Relaxed structures: FeCo2Ni

In FeCo2Ni, every Co atom was replaced by Mn or Pt. Each began in the structure of FeCo2Ni, and the atoms and the lattice relaxed within its symmetry.

FePt2Ni (P2/m), held on the lattice of FeCo2Ni, spin-polarized, relaxed in PBEsol (VASP):
{"group": "P2/m", "cell": {"a": 4.258, "b": 2.466, "c": 4.27, "beta": 109.28}, "sites": [["Fe", "1e", 0.5, 0.5, 0], ["Ni", "1g", 0.5, 0, 0.5], ["Pt", "1a", 0, 0, 0], ["Pt", "1f", 0, 0.5, 0.5]]}
